Relaxed structures from a DFT study of Na on Al's site in AlN (P63mc)

They can include metastable forms, forms that only their symmetry keeps from distorting, and reference structures, such as a clean host or a free molecule. Many lattices were held, and may come from another functional.

A supercell with the defect (35 Al, 36 N and 1 Na atoms, charge -2), relaxed in r2SCAN:
72
Lattice="9.3154 0 0 4.6577 8.0673 0 0 0 9.952" pbc="T T T"
Na 9.315 1.792 0.038
Al 4.658 4.482 0.004
N 3.103 1.79 1.912
N 6.208 1.79 1.912
N 4.655 4.48 1.906
N 7.761 4.48 1.912
N 10.865 4.48 1.912
N 6.208 7.169 1.912
N 9.313 7.169 1.901
N 12.417 7.169 1.912
N 9.313 1.791 2.23
Al 1.548 0.898 2.527
Al 4.657 0.897 2.482
Al 7.766 0.898 2.527
Al 3.099 3.582 2.484
Al 6.216 3.582 2.484
Al 9.315 3.581 2.527
Al 4.657 6.281 2.484
Al 7.762 6.274 2.482
Al 10.869 6.274 2.482
N 1.593 0.877 4.433
N 4.66 0.894 4.383
N 7.727 0.877 4.433
N 3.11 3.589 4.384
N 6.209 3.589 4.384
N 9.318 3.631 4.433
N 4.66 6.273 4.384
N 7.769 6.279 4.383
N 10.866 6.279 4.383
Al 9.315 1.793 4.92
Al 3.116 1.793 4.989
Al 6.2 1.793 4.989
Al 4.658 4.482 4.984
Al 7.757 4.491 4.989
Al 10.873 4.491 4.989
Al 6.215 7.162 4.989
Al 9.315 7.171 4.988
Al 12.415 7.162 4.989
N 3.121 1.805 6.864
N 6.189 1.805 6.864
N 9.313 1.791 6.853
N 4.655 4.48 6.881
N 7.739 4.489 6.864
N 10.887 4.489 6.864
N 6.205 7.146 6.864
N 12.421 7.146 6.864
N 9.313 7.169 6.891
Al 1.561 0.891 7.475
Al 4.657 0.904 7.498
Al 7.754 0.891 7.475
Al 3.102 3.584 7.478
Al 6.213 3.584 7.479
Al 9.315 3.595 7.475
Al 4.657 6.278 7.478
Al 7.756 6.27 7.498
Al 10.874 6.27 7.498
N 1.752 0.784 9.277
N 7.568 0.784 9.277
N 9.318 3.815 9.277
N 4.66 0.909 9.385
N 3.111 3.59 9.376
N 6.209 3.59 9.376
N 4.66 6.272 9.376
N 7.756 6.271 9.385
N 10.879 6.271 9.385
Al 3.097 1.772 9.946
Al 6.219 1.772 9.946
Al 7.785 4.485 9.946
Al 10.845 4.485 9.945
Al 6.224 7.189 9.945
Al 9.315 7.171 9.941
Al 12.406 7.189 9.945

A supercell with the defect (95 Al, 96 N and 1 Na atoms, charge -2), relaxed in r2SCAN:
192
Lattice="12.4205 0 0 6.2102 10.7565 0 0 0 14.928" pbc="T T T"
Al 3.113 1.773 -0.001
Al 6.21 1.798 0.017
Al 9.308 1.772 -0.001
Na 12.421 1.796 0.024
Al 4.653 4.479 0.009
Al 7.768 4.479 0.009
Al 10.881 4.499 -0.001
Al 13.96 4.499 -0.001
Al 6.21 7.177 0.009
Al 9.31 7.168 0.017
Al 12.42 7.163 0.001
Al 15.531 7.168 0.017
Al 7.784 9.864 -0.001
Al 10.861 9.864 0.001
Al 13.979 9.864 0.001
Al 17.057 9.864 -0.001
N 3.113 1.793 1.916
N 6.21 1.797 1.92
N 9.307 1.793 1.916
N 4.658 4.482 1.914
N 7.762 4.482 1.914
N 10.863 4.488 1.916
N 13.977 4.488 1.916
N 6.21 7.17 1.914
N 9.311 7.168 1.92
N 12.42 7.17 1.91
N 15.529 7.168 1.92
N 7.766 9.852 1.916
N 10.867 9.86 1.91
N 13.973 9.86 1.91
N 17.074 9.852 1.916
N 12.42 1.793 2.248
Al 1.554 0.896 2.521
Al 4.655 0.898 2.494
Al 7.765 0.898 2.494
Al 10.867 0.896 2.521
Al 3.097 3.581 2.492
Al 6.21 3.586 2.496
Al 9.324 3.581 2.492
Al 12.421 3.587 2.521
Al 4.659 6.274 2.496
Al 7.762 6.274 2.496
Al 10.867 6.272 2.494
Al 13.974 6.272 2.494
Al 6.21 8.974 2.492
Al 9.312 8.965 2.494
Al 12.42 8.964 2.487
Al 15.528 8.965 2.494
N 1.598 0.871 4.436
N 4.666 0.895 4.398
N 7.755 0.895 4.398
N 10.823 0.87 4.436
N 3.107 3.587 4.401
N 6.211 3.587 4.398
N 9.315 3.586 4.401
N 12.421 3.638 4.437
N 4.659 6.274 4.398
N 7.762 6.274 4.398
N 10.865 6.283 4.398
N 13.976 6.283 4.398
N 6.211 8.963 4.401
N 9.321 8.958 4.398
N 12.421 8.964 4.392
N 15.521 8.958 4.398
Al 12.42 1.793 4.867
Al 3.115 1.79 4.992
Al 6.21 1.792 4.982
Al 9.306 1.79 4.992
Al 4.657 4.481 4.982
Al 7.763 4.481 4.982
Al 10.865 4.491 4.991
Al 13.976 4.491 4.992
Al 6.21 7.172 4.982
Al 9.316 7.171 4.982
Al 12.42 7.172 4.98
Al 15.525 7.171 4.982
Al 7.769 9.853 4.991
Al 10.869 9.859 4.98
Al 13.972 9.859 4.98
Al 17.071 9.853 4.992
N 12.42 1.792 6.831
N 3.114 1.796 6.888
N 6.21 1.794 6.881
N 9.305 1.796 6.888
N 4.661 4.484 6.88
N 7.758 4.484 6.88
N 10.86 4.488 6.888
N 13.98 4.488 6.888
N 6.21 7.166 6.88
N 9.314 7.17 6.881
N 12.42 7.173 6.88
N 15.526 7.17 6.881
N 7.764 9.85 6.888
N 17.076 9.849 6.888
N 10.87 9.858 6.88
N 13.97 9.858 6.88
Al 1.542 0.902 7.445
Al 10.878 0.902 7.445
Al 12.42 3.573 7.445
Al 4.659 0.895 7.473
Al 7.761 0.895 7.473
Al 3.109 3.588 7.469
Al 6.21 3.586 7.473
Al 9.312 3.587 7.469
Al 4.658 6.274 7.473
Al 7.763 6.274 7.473
Al 10.868 6.276 7.473
Al 13.973 6.276 7.473
Al 6.21 8.959 7.469
Al 9.317 8.963 7.473
Al 12.42 8.964 7.476
Al 15.524 8.963 7.473
N 1.55 0.898 9.349
N 10.871 0.898 9.349
N 12.421 3.583 9.349
N 4.662 0.893 9.365
N 7.759 0.893 9.365
N 3.112 3.589 9.357
N 6.211 3.586 9.369
N 9.31 3.589 9.357
N 4.658 6.275 9.369
N 7.763 6.275 9.369
N 10.869 6.28 9.364
N 13.972 6.28 9.365
N 6.211 8.957 9.357
N 9.321 8.962 9.365
N 12.421 8.964 9.374
N 15.521 8.962 9.365
Al 3.103 1.794 9.949
Al 9.317 1.794 9.949
Al 10.868 4.48 9.948
Al 13.973 4.48 9.948
Al 7.761 9.861 9.949
Al 17.08 9.861 9.949
Al 6.21 1.791 9.966
Al 12.42 1.793 9.973
Al 4.656 4.481 9.966
Al 7.764 4.481 9.966
Al 6.21 7.173 9.966
Al 9.317 7.172 9.966
Al 12.42 7.169 9.969
Al 15.524 7.172 9.966
Al 10.866 9.861 9.969
Al 13.974 9.861 9.969
N 3.118 1.802 11.826
N 9.301 1.802 11.826
N 10.852 4.488 11.826
N 13.988 4.488 11.826
N 7.76 9.843 11.826
N 17.079 9.843 11.826
N 6.21 1.793 11.856
N 12.42 1.792 11.865
N 4.66 4.483 11.86
N 7.76 4.483 11.86
N 6.21 7.167 11.86
N 9.314 7.17 11.856
N 12.42 7.169 11.864
N 15.526 7.17 11.856
N 10.866 9.86 11.864
N 13.974 9.86 11.864
Al 3.097 3.581 12.448
Al 9.323 3.581 12.448
Al 6.21 8.973 12.448
Al 1.57 0.886 12.467
Al 4.651 0.903 12.462
Al 7.77 0.903 12.462
Al 10.85 0.886 12.467
Al 6.21 3.584 12.454
Al 12.421 3.606 12.466
Al 4.656 6.275 12.454
Al 7.764 6.275 12.454
Al 10.866 6.265 12.462
Al 13.975 6.265 12.462
Al 9.306 8.967 12.462
Al 12.42 8.963 12.461
Al 15.535 8.966 12.462
N 1.776 0.768 14.264
N 10.647 0.769 14.264
N 3.112 3.589 14.348
N 9.31 3.589 14.348
N 12.421 3.846 14.263
N 6.21 8.958 14.348
N 4.697 0.902 14.354
N 7.724 0.902 14.354
N 6.211 3.592 14.353
N 4.664 6.272 14.353
N 7.758 6.272 14.353
N 10.844 6.306 14.354
N 13.998 6.306 14.354
N 9.33 8.928 14.354
N 15.511 8.928 14.354
N 12.421 8.964 14.354

A supercell with the defect (35 Al, 36 N and 1 Na atoms, charge -2), relaxed in HSE06 with r2SCAN's correction to the forces for the k-mesh:
72
Lattice="9.3133 0 0 4.6567 8.0656 0 0 0 9.9491" pbc="T T T"
Na 9.312 1.792 0.039
Al 4.657 4.481 0.004
N 3.102 1.789 1.912
N 6.206 1.789 1.912
N 4.654 4.479 1.906
N 7.759 4.479 1.912
N 10.862 4.479 1.912
N 6.207 7.168 1.912
N 9.311 7.167 1.901
N 12.415 7.168 1.912
N 9.311 1.79 2.235
Al 1.548 0.898 2.528
Al 4.656 0.897 2.481
Al 7.764 0.898 2.528
Al 3.098 3.581 2.482
Al 6.214 3.581 2.482
Al 9.313 3.58 2.528
Al 4.656 6.28 2.482
Al 7.76 6.272 2.481
Al 10.866 6.272 2.481
N 1.593 0.876 4.434
N 4.659 0.894 4.382
N 7.725 0.876 4.434
N 3.11 3.589 4.382
N 6.208 3.589 4.382
N 9.316 3.631 4.434
N 4.659 6.272 4.382
N 7.768 6.278 4.382
N 10.864 6.278 4.382
Al 9.313 1.793 4.917
Al 3.116 1.793 4.988
Al 6.198 1.793 4.988
Al 4.657 4.481 4.982
Al 7.755 4.49 4.988
Al 10.872 4.49 4.988
Al 6.214 7.16 4.988
Al 9.313 7.17 4.987
Al 12.413 7.16 4.988
N 9.311 1.79 6.85
N 3.121 1.805 6.862
N 6.187 1.805 6.862
N 4.654 4.479 6.88
N 7.736 4.488 6.862
N 10.885 4.488 6.862
N 6.203 7.143 6.862
N 12.418 7.143 6.862
N 9.311 7.167 6.889
Al 1.561 0.891 7.47
Al 4.656 0.904 7.496
Al 7.752 0.891 7.47
Al 3.101 3.583 7.477
Al 6.211 3.583 7.477
Al 9.313 3.595 7.47
Al 4.656 6.276 7.477
Al 7.754 6.269 7.496
Al 10.872 6.269 7.496
N 1.753 0.783 9.272
N 7.564 0.783 9.271
N 9.316 3.816 9.272
N 4.659 0.909 9.383
N 3.11 3.589 9.374
N 6.208 3.589 9.374
N 4.659 6.271 9.374
N 7.755 6.27 9.383
N 10.877 6.27 9.383
Al 3.096 1.77 9.942
Al 6.217 1.77 9.942
Al 7.784 4.485 9.942
Al 10.842 4.485 9.942
Al 6.224 7.188 9.942
Al 9.313 7.17 9.938
Al 12.403 7.188 9.942

A supercell with the defect (35 Al, 36 N and 1 Na atoms, charge -2), relaxed in PBEsol with r2SCAN's correction to the forces for the k-mesh:
72
Lattice="9.3391 0 0 4.6695 8.0879 0 0 0 9.9644" pbc="T T T"
Na 9.339 1.797 0.043
Al 4.67 4.494 0.004
N 3.11 1.794 1.915
N 6.223 1.794 1.915
N 4.667 4.491 1.91
N 7.78 4.491 1.915
N 10.893 4.491 1.915
N 6.224 7.187 1.915
N 9.336 7.187 1.904
N 12.449 7.187 1.915
N 9.336 1.795 2.243
Al 1.555 0.899 2.53
Al 4.669 0.899 2.484
Al 7.783 0.899 2.53
Al 3.107 3.591 2.486
Al 6.231 3.591 2.486
Al 9.339 3.593 2.53
Al 4.669 6.297 2.486
Al 7.781 6.29 2.484
Al 10.896 6.29 2.484
N 1.6 0.878 4.44
N 4.672 0.896 4.389
N 7.745 0.878 4.44
N 3.119 3.599 4.39
N 6.225 3.599 4.39
N 9.342 3.644 4.44
N 4.672 6.289 4.39
N 7.789 6.296 4.389
N 10.894 6.296 4.389
Al 9.339 1.798 4.914
Al 3.125 1.798 4.995
Al 6.214 1.798 4.995
Al 4.67 4.494 4.99
Al 7.776 4.503 4.995
Al 10.902 4.504 4.995
Al 6.232 7.179 4.995
Al 9.339 7.19 4.995
Al 12.447 7.179 4.995
N 3.129 1.809 6.874
N 6.204 1.809 6.874
N 9.336 1.795 6.852
N 4.667 4.491 6.892
N 7.757 4.5 6.874
N 10.915 4.5 6.874
N 6.22 7.163 6.874
N 9.336 7.187 6.902
N 12.452 7.163 6.874
Al 1.563 0.894 7.477
Al 4.669 0.906 7.509
Al 7.775 0.894 7.477
Al 3.11 3.593 7.488
Al 6.228 3.593 7.488
Al 9.339 3.602 7.478
Al 4.669 6.293 7.488
Al 7.775 6.286 7.509
Al 10.902 6.286 7.509
N 1.755 0.788 9.287
N 7.59 0.788 9.287
N 9.341 3.823 9.287
N 4.672 0.912 9.4
N 3.12 3.599 9.39
N 6.225 3.599 9.39
N 4.672 6.289 9.39
N 7.776 6.288 9.4
N 10.907 6.287 9.4
Al 3.104 1.777 9.957
Al 6.235 1.777 9.957
Al 7.805 4.496 9.957
Al 10.874 4.496 9.957
Al 6.239 7.207 9.957
Al 9.339 7.189 9.953
Al 12.439 7.207 9.957
